Relaxed structures: In4Sb3As

The amount of Sn in In4Sb3As was varied, by putting it in place of one In atom in cells of 32, 16 and 8 atoms. In each cell the atoms and the lattice relaxed.

In4Sb3As (P-43m), relaxed in PBEsol+D3(BJ) (Quantum ESPRESSO):
{"group": "P-43m", "cell": {"a": 6.315}, "sites": [["As", "1a", 0, 0, 0], ["In", "4e", 0.2413, 0.2413, 0.7587], ["Sb", "3c", 0, 0.5, 0.5]]}

In4Sb3As (P-43m), relaxed in rev-vdW-DF2 (CP2K):
{"group": "P-43m", "cell": {"a": 6.525}, "sites": [["As", "1a", 0, 0, 0], ["In", "4e", 0.2411, 0.2411, 0.7589], ["Sb", "3c", 0, 0.5, 0.5]]}

Sn substituting for In in In4Sb3As (P-43m), 6.25% Sn, relaxed in r2SCAN (VASP):
{"group": "R3m", "cell": {"a": 18.312, "c": 11.185}, "sites": [["As", "3a", 0, 0, 0.2498], ["As", "9b", 0.001, 0.5005, 0.2497], ["In", "9b", 0.0001, 0.5, 0.0078], ["In", "9b", 0.0856, 0.1712, 0.6621], ["In", "9b", 0.1624, 0.0812, 0.3294], ["In", "18c", 0.0865, 0.4122, 0.6652], ["Sb", "9b", 0.0842, 0.1684, 0.9173], ["Sb", "9b", 0.1668, 0.0834, 0.5827], ["Sb", "18c", 0.0829, 0.4159, 0.9174], ["Sn", "3a", 0, 0, 0.0071]]}

Sn substituting for In in In4Sb3As (P-43m), 6.25% Sn, relaxed in PBE (VASP):
{"group": "R3m", "cell": {"a": 18.527, "c": 11.314}, "sites": [["As", "3a", 0, 0, 0.2497], ["As", "9b", 0.0011, 0.5006, 0.2498], ["In", "9b", 0, 0.5, 0.0076], ["In", "9b", 0.0854, 0.1709, 0.6622], ["In", "9b", 0.1627, 0.0813, 0.3292], ["In", "18c", 0.0866, 0.4122, 0.6654], ["Sb", "9b", 0.0842, 0.1684, 0.9174], ["Sb", "9b", 0.1668, 0.0834, 0.5825], ["Sb", "18c", 0.0829, 0.4158, 0.9175], ["Sn", "3a", 0, 0, 0.0068]]}

Sn substituting for In in In4Sb3As (P-43m), 6.25% Sn, relaxed in rev-vdW-DF2 (CP2K):
{"group": "R3m", "cell": {"a": 18.527, "c": 11.31}, "sites": [["As", "3a", 0, 0, 0.2499], ["As", "9b", 0.0012, 0.5006, 0.2494], ["In", "9b", 0, 0.5, 0.0074], ["In", "9b", 0.0856, 0.1712, 0.6622], ["In", "9b", 0.1623, 0.0811, 0.3293], ["In", "18c", 0.0866, 0.4119, 0.6655], ["Sb", "9b", 0.0846, 0.1692, 0.9173], ["Sb", "9b", 0.1667, 0.0834, 0.5827], ["Sb", "18c", 0.0829, 0.4158, 0.9177], ["Sn", "3a", 0, 0, 0.006]]}

Sn substituting for In in In4Sb3As (P-43m), 12.5% Sn, relaxed in r2SCAN (VASP):
{"group": "R3m", "cell": {"a": 9.173, "c": 22.457}, "sites": [["As", "3a", 0, 0, 0.3754], ["As", "3a", 0, 0, 0.8739], ["In", "3a", 0, 0, 0.496], ["In", "9b", 0.0094, 0.5047, 0.5023], ["In", "9b", 0.0148, 0.5074, 0.0007], ["Sb", "9b", 0.0034, 0.5017, 0.3754], ["Sb", "9b", 0.1669, 0.3338, 0.208], ["Sn", "3a", 0, 0, 0.9955]]}

Sn substituting for In in In4Sb3As (P-43m), 12.5% Sn, relaxed in PBE (VASP):
{"group": "R3m", "cell": {"a": 9.28, "c": 22.723}, "sites": [["As", "3a", 0, 0, 0.3754], ["As", "3a", 0, 0, 0.8742], ["In", "3a", 0, 0, 0.4961], ["In", "9b", 0.0091, 0.5045, 0.5023], ["In", "9b", 0.0147, 0.5073, 0.0005], ["Sb", "9b", 0.0036, 0.5018, 0.3754], ["Sb", "9b", 0.1669, 0.3339, 0.208], ["Sn", "3a", 0, 0, 0.9959]]}

Sn substituting for In in In4Sb3As (P-43m), 12.5% Sn, relaxed in rev-vdW-DF2 (CP2K):
{"group": "R3m", "cell": {"a": 9.279, "c": 22.724}, "sites": [["As", "3a", 0, 0, 0.3756], ["As", "3a", 0, 0, 0.874], ["In", "3a", 0, 0, 0.4961], ["In", "9b", 0.0096, 0.5048, 0.5023], ["In", "9b", 0.0154, 0.5077, 0.0004], ["Sb", "9b", 0.0048, 0.5024, 0.3755], ["Sb", "9b", 0.1669, 0.3338, 0.2079], ["Sn", "3a", 0, 0, 0.9961]]}

Sn substituting for In in In4Sb3As (P-43m), 25% Sn, relaxed in r2SCAN (VASP):
{"group": "R3m", "cell": {"a": 9.125, "c": 11.499}, "sites": [["As", "3a", 0, 0, 0.7456], ["In", "9b", 0.1727, 0.3454, 0.3352], ["Sb", "9b", 0.1671, 0.3342, 0.0869], ["Sn", "3a", 0, 0, 0.9879]]}

Sn substituting for In in In4Sb3As (P-43m), 25% Sn, relaxed in PBE (VASP):
{"group": "R3m", "cell": {"a": 9.242, "c": 11.618}, "sites": [["As", "3a", 0, 0, 0.747], ["In", "9b", 0.1729, 0.3458, 0.335], ["Sb", "9b", 0.1673, 0.3346, 0.0863], ["Sn", "3a", 0, 0, 0.9892]]}

Sn substituting for In in In4Sb3As (P-43m), 25% Sn, relaxed in PBEsol+D3(BJ) (Quantum ESPRESSO):
{"group": "R3m", "cell": {"a": 8.925, "c": 11.263}, "sites": [["As", "3a", 0, 0, 0.7444], ["In", "9b", 0.172, 0.344, 0.3356], ["Sb", "9b", 0.1668, 0.3336, 0.0877], ["Sn", "3a", 0, 0, 0.9856]]}

Sn substituting for In in In4Sb3As (P-43m), 25% Sn, relaxed in rev-vdW-DF2 (CP2K):
{"group": "R3m", "cell": {"a": 9.241, "c": 11.642}, "sites": [["As", "3a", 0, 0, 0.7466], ["In", "9b", 0.1733, 0.3466, 0.3349], ["Sb", "9b", 0.1677, 0.3353, 0.0865], ["Sn", "3a", 0, 0, 0.9891]]}
